Rb2InMnF6 (P-3m1)

The starting structure is that of Cs2LiCrF6 (P-3m1), with Cr replaced by Mn, Cs replaced by Rb, and Li replaced by In.

VASP relaxed the atoms and the lattice in PBE+U, with PBE PAW potentials (F, Mn_pv, Rb_sv, In_d), a 520 eV cutoff, Gaussian smearing of 0.05 eV, U = 3.9 eV on Mn d and 4×4×2 k-points along the computed cell's own vectors. r2SCAN was run once at that geometry, with no U, from the same starting spins. The spins are collinear and spin–orbit coupling is left out, so no moment has an orbital part. An atom's moment is the part within a sphere round it, so the atoms' moments needn't add up to the cell's. In a test, such moments on V to Ni lay typically 0.2 to 0.4 μB from measured ordered moments. In a test, a search of spin orders like the one below ended with antiparallel spins for three in four known antiferromagnets, and with parallel ones for seven in eight ferromagnets.

Computing times, on virtual CPUs of a shared server
Method | k-points | Work | Runs | Total CPU time
PBE+U (VASP) | 4×4×2 | 1 cell of 20 atoms, relaxed | 10 | 24 h
r2SCAN (VASP) | 4×4×2 | 1 cell of 20 atoms, fixed geometry | 1 | 2.4 h
A total includes any relaxation, mostly from another method's geometry, and further runs for band edges, spin states, other properties or references, whose cells and meshes can differ.

A machine-learned potential finds that the relaxed structure, once disturbed, distorts and gains about 78 meV per atom or more. In a metal, r2SCAN tends to overstate moments. The PBE+U formation energy is against the pure elements, each relaxed by the same method but with no U on Mn. It includes the fitted corrections of Wang et al. (2021) that the Materials Project uses: −0.462 eV for each F and −1.668 eV for each Mn. In a test on known compounds, such values lay typically 0.05 eV per atom from measured enthalpies, and over 0.18 in one case of ten. It doesn't show whether the crystal is stable against other compounds.

Net spin moment of the 20-atom cell: PBE+U gives 0.00 μB, r2SCAN gives 0.00 μB
Formation energy: PBE+U gives −2.719 eV/atom
Volume: PBE+U gives 20.78 Å³ per atom

In PBE+U the state given has antiparallel spins that cancel, and no gap or one of under 0.1 eV. Its spins started with sizes of 5 μB on Mn. The cell was doubled to hold this order. The crystal was first relaxed from a start with parallel spins, and two other patterns of signs were then tried at that geometry. The lower lay 4 meV per atom of Mn below the first state, so it was relaxed in its turn and is the one given. The first had parallel spins, with a net moment of 11.49 μB for this cell. So small a difference leaves the true order open. The relaxation kept the symmetry of the atoms and their starting spins. Any distortions of under 0.02 Å were then averaged out.

The crystal is trigonal (P-3m1). Its 20-atom cell in POSCAR format:
Rb2InMnF6
1.0
0 0 5.9996
6.3235 0 0
0 10.9526 0
F Mn Rb In
12 2 4 2
Direct
0.2749 0.7721 0.076
0.7251 0.7279 0.424
0.2749 0.5 0.3481
0.7251 0 0.1519
0.2749 0.2279 0.076
0.7251 0.2721 0.424
0.2749 0.2721 0.576
0.7251 0.2279 0.924
0.2749 0 0.8481
0.7251 0.5 0.6519
0.2749 0.7279 0.576
0.7251 0.7721 0.924
0.5 0 0
0.5 0.5 0.5
0.3405 0 0.3333
0.6595 0.5 0.1667
0.3405 0.5 0.8333
0.6595 0 0.6667
0 0 0
0 0.5 0.5

Spin moments in μB, in the same order of atoms:
PBE+U: 0.07 −0.07 −0.07 0.07 0.07 −0.07 −0.07 0.07 0.07 −0.07 −0.07 0.07 4.66 −4.66 0.00 0.00 0.00 0.00 0.35 −0.35
r2SCAN: 0.03 −0.03 −0.03 0.03 0.03 −0.03 −0.03 0.03 0.03 −0.03 −0.03 0.03 4.59 −4.59 0.00 0.00 0.00 0.00 −0.06 0.06